Relaxed structures from a DFT study of interstitial As in MoSe2 (P63/mmc)

They can include metastable forms and reference structures, such as a clean host or a free molecule. Learned potentials proposed many of the starting structures, and made any amorphous part.

A periodic cell (AsMo18Se36, charge +2, net moment 1 μB), relaxed in DD-RSH-CAM:
55
Lattice="9.916 0 0 4.958 8.5875 0 0 0 13.0926" pbc="T T T"
Se 4.941 0.958 1.724
Se 8.291 0.958 1.738
Se 3.299 3.81 1.725
Se 6.594 3.814 1.702
Se 9.909 3.82 1.721
Se 4.969 6.699 1.733
Se 8.255 6.679 1.719
Se 11.552 6.673 1.717
Se 1.72 1.002 1.784
Mo 6.591 1.912 3.341
Mo 4.949 4.754 3.35
Mo 8.238 4.76 3.349
Mo 3.342 1.934 3.411
Mo 9.933 1.92 3.376
Mo 11.559 4.767 3.356
Mo 6.623 7.646 3.373
Mo 9.904 7.628 3.355
Mo 13.201 7.623 3.356
Se 4.985 0.948 5.011
Se 1.67 0.967 5.021
Se 8.254 0.958 4.981
Se 3.312 3.847 5.019
Se 6.59 3.808 4.988
Se 9.903 3.83 4.994
Se 4.955 6.676 4.983
Se 8.26 6.669 4.992
Se 11.558 6.677 4.991
Se 3.316 1.911 8.095
Se 6.613 1.919 8.094
Se 9.919 1.911 8.103
Se 11.561 4.74 8.067
Se 4.971 4.758 8.092
Se 8.284 4.78 8.098
Se 6.62 7.63 8.105
Se 9.889 7.64 8.075
Se 13.203 7.621 8.065
Mo 8.251 0.941 9.713
Mo 1.672 0.965 9.73
Mo 4.97 0.96 9.731
Mo 3.314 3.82 9.73
Mo 6.635 3.828 9.737
Mo 9.925 3.833 9.736
Mo 4.941 6.668 9.71
Mo 8.282 6.675 9.745
Mo 11.531 6.654 9.675
Se 6.583 7.63 11.348
Se 13.154 7.586 11.301
Se 3.321 1.915 11.37
Se 6.618 1.909 11.367
Se 9.905 1.888 11.353
Se 4.965 4.768 11.365
Se 8.279 4.774 11.384
Se 11.574 4.778 11.361
Se 9.932 7.629 11.362
As -0.001 0 13.09

A periodic cell (AsMo18Se36, charge +1, net moment 2 μB), relaxed in DD-RSH-CAM:
55
Lattice="9.916 0 0 4.958 8.5875 0 0 0 13.0926" pbc="T T T"
Se 4.958 0.964 1.747
Se 3.316 3.806 1.738
Se 6.6 3.808 1.725
Se 9.914 3.814 1.731
Se 4.961 6.693 1.746
Se 8.262 6.676 1.725
Se 11.562 6.675 1.725
Se 1.701 0.995 1.789
Se 8.243 0.986 1.763
Mo 3.335 1.927 3.418
Mo 6.584 1.928 3.402
Mo 9.917 1.916 3.39
Mo 4.962 4.754 3.373
Mo 8.248 4.763 3.36
Mo 11.567 4.762 3.362
Mo 6.626 7.638 3.378
Mo 9.907 7.622 3.364
Mo 13.2 7.636 3.369
Se 4.967 0.934 5.033
Se 1.663 0.96 5.023
Se 8.256 0.958 5.012
Se 3.311 3.841 5.025
Se 6.602 3.829 5.022
Se 9.912 3.829 5.002
Se 4.957 6.683 4.993
Se 8.266 6.669 5.001
Se 11.56 6.671 4.997
Se 3.313 1.917 8.089
Se 6.608 1.919 8.085
Se 9.917 1.904 8.093
Se 11.563 4.746 8.061
Se 4.962 4.759 8.084
Se 8.271 4.759 8.065
Se 6.617 7.63 8.074
Se 13.21 7.628 8.063
Se 9.906 7.654 8.053
Mo 8.248 0.949 9.708
Mo 1.674 0.952 9.717
Mo 4.967 0.965 9.723
Mo 3.306 3.826 9.724
Mo 6.625 3.825 9.726
Mo 9.912 3.833 9.713
Mo 4.957 6.671 9.696
Mo 8.289 6.659 9.684
Mo 11.538 6.661 9.668
Se 9.912 1.895 11.34
Se 11.558 4.782 11.348
Se 6.631 7.602 11.323
Se 9.916 7.624 11.339
Se 13.172 7.593 11.297
Se 3.312 1.913 11.361
Se 6.611 1.911 11.361
Se 4.96 4.774 11.355
Se 8.273 4.78 11.36
As 4.956 8.586 13.09

A periodic cell (AsMo18Se36, net moment 1 μB), relaxed in DD-RSH-CAM:
55
Lattice="9.916 0 0 4.958 8.5875 0 0 0 13.0926" pbc="T T T"
Se 1.661 0.944 1.495
Se 4.951 0.935 1.518
Se 8.252 0.938 1.496
Se 3.332 3.801 1.497
Se 6.593 3.798 1.496
Se 9.917 3.825 1.486
Se 4.96 6.648 1.503
Se 8.269 6.69 1.484
Se 11.556 6.686 1.482
Mo 3.302 1.899 3.138
Mo 6.595 1.897 3.135
Mo 9.911 1.891 3.111
Mo 4.96 4.745 3.149
Mo 8.225 4.792 3.097
Mo 11.604 4.787 3.096
Mo 6.617 7.606 3.116
Mo 13.21 7.596 3.114
Mo 9.909 7.612 3.15
Se 9.92 3.915 4.631
Se 1.673 0.904 4.724
Se 8.232 0.895 4.714
Se 4.954 0.945 4.784
Se 3.303 3.814 4.782
Se 6.621 3.807 4.782
Se 4.959 6.664 4.772
Se 8.248 6.671 4.777
Se 11.579 6.667 4.776
Se 9.86 2.24 6.639
Se 3.281 1.885 8.361
Se 6.633 1.878 8.366
Se 4.963 4.765 8.358
Se 8.288 4.758 8.367
Se 11.543 4.759 8.368
Se 6.624 7.644 8.362
Se 9.909 7.617 8.371
Se 13.213 7.653 8.363
As 9.922 1.856 8.784
Mo 4.958 0.974 9.989
Mo 3.298 3.805 9.982
Mo 6.635 3.798 9.986
Mo 4.963 6.701 9.985
Mo 8.239 6.656 10.002
Mo 11.595 6.664 9.996
Mo 1.771 0.883 10.102
Mo 8.162 0.892 10.104
Mo 9.92 3.921 10.1
Se 4.963 4.767 11.587
Se 9.914 7.626 11.598
Se 3.362 1.935 11.669
Se 6.554 1.924 11.671
Se 9.921 1.893 11.667
Se 8.215 4.786 11.673
Se 11.622 4.792 11.668
Se 6.613 7.562 11.674
Se 13.217 7.568 11.671

A periodic cell (AsMo18Se36, charge -1), relaxed in DD-RSH-CAM:
55
Lattice="9.916 0 0 4.958 8.5875 0 0 0 13.0926" pbc="T T T"
Se 9.916 3.826 1.446
Se 1.676 0.935 1.474
Se 4.952 0.936 1.516
Se 8.239 0.929 1.473
Se 3.338 3.795 1.486
Se 6.58 3.788 1.484
Se 4.96 6.651 1.505
Se 8.268 6.702 1.467
Se 11.56 6.697 1.469
Mo 3.297 1.895 3.133
Mo 6.606 1.889 3.131
Mo 9.91 1.875 3.063
Mo 4.959 4.741 3.14
Mo 8.216 4.795 3.059
Mo 11.606 4.79 3.062
Mo 6.62 7.614 3.108
Mo 9.91 7.608 3.14
Mo 13.208 7.608 3.108
Se 9.914 3.896 4.554
Se 1.642 0.925 4.725
Se 8.27 0.92 4.72
Se 4.956 0.939 4.778
Se 3.292 3.814 4.769
Se 6.631 3.805 4.769
Se 4.96 6.669 4.76
Se 8.248 6.663 4.761
Se 11.58 6.661 4.763
Se 9.914 2.473 6.683
Se 3.271 1.879 8.37
Se 6.637 1.87 8.371
Se 8.316 4.737 8.402
Se 11.515 4.742 8.406
Se 4.96 4.758 8.363
Se 6.623 7.633 8.376
Se 9.906 7.605 8.387
Se 13.21 7.642 8.374
As 9.919 1.863 8.771
Mo 4.956 0.968 9.996
Mo 3.299 3.803 9.993
Mo 6.629 3.794 9.994
Mo 8.236 6.649 10.024
Mo 4.96 6.687 9.993
Mo 11.594 6.66 10.019
Mo 1.751 0.876 10.111
Mo 8.176 0.883 10.11
Mo 9.918 3.902 10.166
Se 4.962 4.758 11.598
Se 9.911 7.625 11.612
Se 3.357 1.926 11.669
Se 6.554 1.915 11.669
Se 9.917 1.869 11.695
Se 8.192 4.781 11.696
Se 11.638 4.79 11.692
Se 6.604 7.556 11.683
Se 13.225 7.562 11.681

A periodic cell (AsMo18Se36, charge -3), relaxed in DD-RSH-CAM:
55
Lattice="9.916 0 0 4.958 8.5875 0 0 0 13.0926" pbc="T T T"
Se 1.665 0.966 1.794
Se 4.961 0.99 1.78
Se 8.258 0.96 1.789
Se 3.332 3.817 1.79
Se 6.596 3.812 1.792
Se 9.918 3.8 1.768
Se 4.956 6.681 1.783
Se 8.25 6.69 1.767
Se 11.578 6.691 1.77
Mo 9.917 1.907 3.439
Mo 8.26 4.765 3.395
Mo 11.565 4.76 3.392
Mo 6.605 7.635 3.433
Mo 13.217 7.632 3.432
Mo 9.904 7.652 3.388
Mo 3.312 1.919 3.466
Mo 6.595 1.927 3.472
Mo 4.967 4.746 3.481
Se 9.919 3.838 5.038
Se 8.282 6.676 5.026
Se 11.539 6.672 5.025
Se 4.955 0.949 5.07
Se 1.653 0.954 5.071
Se 8.266 0.958 5.064
Se 3.288 3.828 5.069
Se 6.639 3.829 5.074
Se 4.959 6.684 5.066
Se 9.915 1.903 8.02
Se 4.955 4.749 8.048
Se 8.235 4.759 8.012
Se 11.586 4.759 8.016
Se 6.608 7.63 8.022
Se 9.918 7.638 8.016
Se 13.22 7.633 8.015
Se 3.334 1.915 8.061
Se 6.591 1.911 8.06
Mo 9.907 3.841 9.606
Mo 4.957 6.681 9.647
Mo 8.278 6.661 9.615
Mo 11.562 6.669 9.62
Mo 4.97 0.935 9.698
Mo 1.657 0.956 9.654
Mo 8.268 0.952 9.653
Mo 3.308 3.828 9.694
Mo 6.614 3.822 9.691
Se 3.296 1.897 11.316
Se 6.624 1.897 11.319
Se 9.917 1.909 11.3
Se 4.955 4.787 11.318
Se 8.278 4.776 11.294
Se 11.542 4.771 11.297
Se 6.614 7.628 11.297
Se 9.913 7.598 11.306
Se 13.209 7.622 11.293
As 4.956 8.586 13.09

A periodic cell (AsMo18Se36, charge -2, net moment 1 μB), relaxed in DD-RSH-CAM:
55
Lattice="9.916 0 0 4.958 8.5875 0 0 0 13.0926" pbc="T T T"
Se 1.685 0.982 1.807
Se 4.957 0.982 1.778
Se 8.26 0.965 1.783
Se 3.325 3.81 1.781
Se 6.592 3.806 1.781
Se 9.916 3.803 1.764
Se 4.959 6.688 1.777
Se 8.253 6.687 1.76
Se 11.57 6.684 1.763
Mo 9.925 1.909 3.434
Mo 8.255 4.764 3.388
Mo 11.563 4.758 3.391
Mo 6.618 7.646 3.423
Mo 9.902 7.641 3.389
Mo 13.21 7.635 3.415
Mo 3.321 1.923 3.47
Mo 6.593 1.921 3.46
Mo 4.96 4.751 3.454
Se 9.913 3.837 5.034
Se 4.96 6.687 5.046
Se 8.276 6.672 5.026
Se 11.544 6.67 5.022
Se 4.962 0.94 5.069
Se 1.658 0.958 5.071
Se 8.267 0.956 5.054
Se 3.292 3.837 5.067
Se 6.622 3.825 5.061
Se 9.914 1.9 8.04
Se 8.251 4.762 8.025
Se 11.581 4.75 8.019
Se 6.607 7.631 8.032
Se 9.911 7.648 8.017
Se 13.215 7.63 8.015
Se 3.329 1.917 8.064
Se 6.598 1.916 8.06
Se 4.96 4.751 8.052
Mo 9.914 3.837 9.632
Mo 8.28 6.667 9.627
Mo 11.553 6.665 9.616
Mo 4.972 0.946 9.697
Mo 8.255 0.942 9.663
Mo 1.663 0.952 9.671
Mo 3.31 3.83 9.695
Mo 6.619 3.823 9.698
Mo 4.949 6.679 9.653
Se 3.304 1.903 11.323
Se 6.621 1.901 11.326
Se 9.915 1.9 11.309
Se 4.958 4.785 11.322
Se 8.281 4.782 11.306
Se 11.549 4.778 11.305
Se 6.613 7.622 11.303
Se 9.916 7.605 11.308
Se 13.189 7.606 11.279
As -0.001 -0.001 13.09

A periodic cell (AsMo18Se36, net moment 3 μB), relaxed in DD-RSH-CAM:
{"group": "P-1", "cell": {"a": 9.916, "b": 9.916, "c": 13.093, "alpha": 90.0, "beta": 90.0, "gamma": 120.0}, "sites": [["As", "1a", 0, 0, 0], ["Mo", "2i", 0.111, 0.5561, 0.7417], ["Mo", "2i", 0.1115, 0.8887, 0.7398], ["Mo", "2i", 0.1117, 0.2239, 0.7398], ["Mo", "2i", 0.2234, 0.1115, 0.2603], ["Mo", "2i", 0.2239, 0.4472, 0.2626], ["Mo", "2i", 0.2245, 0.7767, 0.2627], ["Mo", "2i", 0.4444, 0.8891, 0.7417], ["Mo", "2i", 0.4446, 0.5561, 0.7417], ["Mo", "2i", 0.4476, 0.2235, 0.737], ["Se", "2i", 0.1098, 0.5551, 0.386], ["Se", "2i", 0.1116, 0.2227, 0.385], ["Se", "2i", 0.1117, 0.8892, 0.3849], ["Se", "2i", 0.1136, 0.8874, 0.137], ["Se", "2i", 0.1137, 0.5572, 0.1352], ["Se", "2i", 0.1139, 0.227, 0.1373], ["Se", "2i", 0.2214, 0.7777, 0.8665], ["Se", "2i", 0.2215, 0.4438, 0.8664], ["Se", "2i", 0.2218, 0.1107, 0.6151], ["Se", "2i", 0.2223, 0.7769, 0.6166], ["Se", "2i", 0.2226, 0.4461, 0.6166], ["Se", "2i", 0.2257, 0.1129, 0.8632], ["Se", "2i", 0.4444, 0.8878, 0.135], ["Se", "2i", 0.4444, 0.2223, 0.1335], ["Se", "2i", 0.4445, 0.5574, 0.1353], ["Se", "2i", 0.4459, 0.8916, 0.3864], ["Se", "2i", 0.446, 0.555, 0.3862], ["Se", "2i", 0.4463, 0.2233, 0.3836]]}
